Relaxed structures: TaVO5

In TaVO5, every O atom was replaced by S or Se. Each began in the structure of TaVO5, and the atoms and the lattice relaxed within its symmetry.

TaVS5 (Pm), relaxed in PBE:
{"group": "Pm", "cell": {"a": 4.789, "b": 4.274, "c": 9.466, "beta": 92.01}, "sites": [["S", "1a", 0.2746, 0, 0.8877], ["S", "1a", 0.3193, 0, 0.4326], ["S", "1a", 0.788, 0, 0.136], ["S", "1b", 0.2853, 0.5, 0.1606], ["S", "1b", 0.7854, 0.5, 0.7747], ["Ta", "1a", 0.7494, 0, 0.8892], ["V", "1a", 0.298, 0, 0.2191]]}
